Relaxed structures: Sn2Si3C3

Biaxial strain was applied to Sn2Si3C3 in the (100) plane. Positive strain is tensile. Indices refer to the conventional cell of the ordered crystal (Pm). The atoms and the rest of the lattice relaxed, so that the only stress is the imposed one.

Sn2Si3C3 (Pm), relaxed in r2SCAN:
{"group": "Pm", "cell": {"a": 5.023, "b": 3.141, "c": 7.678, "beta": 94.46}, "sites": [["C", "1a", 0.2499, 0, 0.1694], ["C", "1b", 0.4987, 0.5, 0.8569], ["C", "1b", 0.7291, 0.5, 0.999], ["Si", "1a", 0.2986, 0, 0.8071], ["Si", "1a", 0.9509, 0, 0.0044], ["Si", "1b", 0.4655, 0.5, 0.1778], ["Sn", "1a", 0.1393, 0, 0.4595], ["Sn", "1b", 0.6679, 0.5, 0.5258]]}

Sn2Si3C3 (Pm), relaxed in HSE06:
{"group": "Pm", "cell": {"a": 5.024, "b": 3.122, "c": 7.664, "beta": 94.8}, "sites": [["C", "1a", 0.2512, 0, 0.1684], ["C", "1b", 0.4965, 0.5, 0.8597], ["C", "1b", 0.7294, 0.5, 0.999], ["Si", "1a", 0.2971, 0, 0.8077], ["Si", "1a", 0.9504, 0, 0.0036], ["Si", "1b", 0.4678, 0.5, 0.1767], ["Sn", "1a", 0.1401, 0, 0.4553], ["Sn", "1b", 0.6674, 0.5, 0.5294]]}

Sn2Si3C3 (Pm), -0.5% biaxial strain in the (100) plane, relaxed in r2SCAN:
{"group": "Pm", "cell": {"a": 5.036, "b": 3.125, "c": 7.643, "beta": 94.28}, "sites": [["C", "1a", 0.2492, 0, 0.1696], ["C", "1b", 0.501, 0.5, 0.8552], ["C", "1b", 0.7293, 0.5, 0.999], ["Si", "1a", 0.2994, 0, 0.8069], ["Si", "1a", 0.9512, 0, 0.0041], ["Si", "1b", 0.4654, 0.5, 0.1781], ["Sn", "1a", 0.1378, 0, 0.4603], ["Sn", "1b", 0.6667, 0.5, 0.5267]]}

Sn2Si3C3 (Pm), -0.5% biaxial strain in the (100) plane, relaxed in PBEsol:
{"group": "Pm", "cell": {"a": 5.025, "b": 3.114, "c": 7.607, "beta": 95.38}, "sites": [["C", "1a", 0.2556, 0, 0.1656], ["C", "1b", 0.4969, 0.5, 0.857], ["C", "1b", 0.7296, 0.5, 0.9989], ["Si", "1a", 0.2943, 0, 0.8057], ["Si", "1a", 0.9503, 0, 0.0025], ["Si", "1b", 0.4721, 0.5, 0.1798], ["Sn", "1a", 0.1358, 0, 0.4526], ["Sn", "1b", 0.6655, 0.5, 0.5379]]}

Sn2Si3C3 (Pm), -0.5% biaxial strain in the (100) plane, relaxed in HSE06:
{"group": "Pm", "cell": {"a": 5.037, "b": 3.106, "c": 7.628, "beta": 94.61}, "sites": [["C", "1a", 0.2504, 0, 0.1688], ["C", "1b", 0.4991, 0.5, 0.8575], ["C", "1b", 0.7291, 0.5, 0.999], ["Si", "1a", 0.2978, 0, 0.8076], ["Si", "1a", 0.9505, 0, 0.0037], ["Si", "1b", 0.4677, 0.5, 0.1773], ["Sn", "1a", 0.1388, 0, 0.4564], ["Sn", "1b", 0.6665, 0.5, 0.5297]]}

Sn2Si3C3 (Pm), +0.5% biaxial strain in the (100) plane, relaxed in r2SCAN:
{"group": "Pm", "cell": {"a": 5.008, "b": 3.156, "c": 7.719, "beta": 94.66}, "sites": [["C", "1a", 0.2506, 0, 0.1692], ["C", "1b", 0.4959, 0.5, 0.8591], ["C", "1b", 0.7291, 0.5, 0.999], ["Si", "1a", 0.2976, 0, 0.8074], ["Si", "1a", 0.9508, 0, 0.0044], ["Si", "1b", 0.4656, 0.5, 0.1772], ["Sn", "1a", 0.141, 0, 0.4586], ["Sn", "1b", 0.6693, 0.5, 0.5251]]}

Sn2Si3C3 (Pm), +0.5% biaxial strain in the (100) plane, relaxed in PBEsol:
{"group": "Pm", "cell": {"a": 4.992, "b": 3.145, "c": 7.683, "beta": 95.54}, "sites": [["C", "1a", 0.2565, 0, 0.1658], ["C", "1b", 0.4937, 0.5, 0.8594], ["C", "1b", 0.7296, 0.5, 0.9985], ["Si", "1a", 0.2932, 0, 0.8058], ["Si", "1a", 0.9502, 0, 0.0029], ["Si", "1b", 0.4722, 0.5, 0.1789], ["Sn", "1a", 0.1376, 0, 0.4515], ["Sn", "1b", 0.667, 0.5, 0.5373]]}

Sn2Si3C3 (Pm), +0.5% biaxial strain in the (100) plane, relaxed in HSE06:
{"group": "Pm", "cell": {"a": 5.011, "b": 3.137, "c": 7.704, "beta": 94.89}, "sites": [["C", "1a", 0.2514, 0, 0.1682], ["C", "1b", 0.4949, 0.5, 0.861], ["C", "1b", 0.7292, 0.5, 0.999], ["Si", "1a", 0.2966, 0, 0.808], ["Si", "1a", 0.9502, 0, 0.0038], ["Si", "1b", 0.4676, 0.5, 0.1763], ["Sn", "1a", 0.1416, 0, 0.4548], ["Sn", "1b", 0.6685, 0.5, 0.5289]]}

Sn2Si3C3 (Pm), +1% biaxial strain in the (100) plane, relaxed in r2SCAN:
{"group": "Pm", "cell": {"a": 4.995, "b": 3.172, "c": 7.758, "beta": 94.81}, "sites": [["C", "1a", 0.2511, 0, 0.1691], ["C", "1b", 0.4936, 0.5, 0.861], ["C", "1b", 0.729, 0.5, 0.999], ["Si", "1a", 0.2968, 0, 0.8077], ["Si", "1a", 0.9505, 0, 0.0046], ["Si", "1b", 0.4655, 0.5, 0.1767], ["Sn", "1a", 0.1428, 0, 0.458], ["Sn", "1b", 0.6707, 0.5, 0.5239]]}

Sn2Si3C3 (Pm), +1% biaxial strain in the (100) plane, relaxed in PBEsol:
{"group": "Pm", "cell": {"a": 4.977, "b": 3.161, "c": 7.721, "beta": 95.61}, "sites": [["C", "1a", 0.2568, 0, 0.1658], ["C", "1b", 0.4922, 0.5, 0.8606], ["C", "1b", 0.7296, 0.5, 0.9983], ["Si", "1a", 0.2928, 0, 0.8059], ["Si", "1a", 0.9501, 0, 0.0031], ["Si", "1b", 0.4722, 0.5, 0.1785], ["Sn", "1a", 0.1386, 0, 0.451], ["Sn", "1b", 0.6678, 0.5, 0.5368]]}

Sn2Si3C3 (Pm), +1% biaxial strain in the (100) plane, relaxed in HSE06:
{"group": "Pm", "cell": {"a": 4.999, "b": 3.153, "c": 7.743, "beta": 94.94}, "sites": [["C", "1a", 0.2514, 0, 0.1683], ["C", "1b", 0.4936, 0.5, 0.8623], ["C", "1b", 0.7292, 0.5, 0.9988], ["Si", "1a", 0.2964, 0, 0.8082], ["Si", "1a", 0.9501, 0, 0.0041], ["Si", "1b", 0.4673, 0.5, 0.176], ["Sn", "1a", 0.1427, 0, 0.4544], ["Sn", "1b", 0.6694, 0.5, 0.5278]]}

Sn2Si3C3 (Pm), +1% biaxial strain in the (100) plane, other dimensions held, relaxed in r2SCAN:
{"group": "Pm", "cell": {"a": 5.023, "b": 3.172, "c": 7.761, "beta": 94.57}, "sites": [["C", "1a", 0.2499, 0, 0.1689], ["C", "1b", 0.4945, 0.5, 0.862], ["C", "1b", 0.7292, 0.5, 0.999], ["Si", "1a", 0.2987, 0, 0.8086], ["Si", "1a", 0.9505, 0, 0.0049], ["Si", "1b", 0.4637, 0.5, 0.1759], ["Sn", "1a", 0.1431, 0, 0.4591], ["Sn", "1b", 0.6703, 0.5, 0.5217]]}

Sn2Si3C3 (Pm), +1% biaxial strain in the (100) plane, other dimensions held, relaxed in PBEsol:
{"group": "Pm", "cell": {"a": 5.008, "b": 3.161, "c": 7.724, "beta": 95.55}, "sites": [["C", "1a", 0.256, 0, 0.1654], ["C", "1b", 0.4925, 0.5, 0.8616], ["C", "1b", 0.7296, 0.5, 0.9985], ["Si", "1a", 0.2942, 0, 0.8069], ["Si", "1a", 0.9499, 0, 0.0032], ["Si", "1b", 0.4706, 0.5, 0.1777], ["Sn", "1a", 0.1395, 0, 0.4518], ["Sn", "1b", 0.6677, 0.5, 0.5349]]}

Sn2Si3C3 (Pm), +1% biaxial strain in the (100) plane, other dimensions held, relaxed in HSE06:
{"group": "Pm", "cell": {"a": 5.022, "b": 3.153, "c": 7.746, "beta": 94.88}, "sites": [["C", "1a", 0.2509, 0, 0.168], ["C", "1b", 0.4935, 0.5, 0.8637], ["C", "1b", 0.7293, 0.5, 0.9989], ["Si", "1a", 0.2974, 0, 0.809], ["Si", "1a", 0.95, 0, 0.0042], ["Si", "1b", 0.4659, 0.5, 0.175], ["Sn", "1a", 0.1436, 0, 0.4551], ["Sn", "1b", 0.6694, 0.5, 0.526]]}
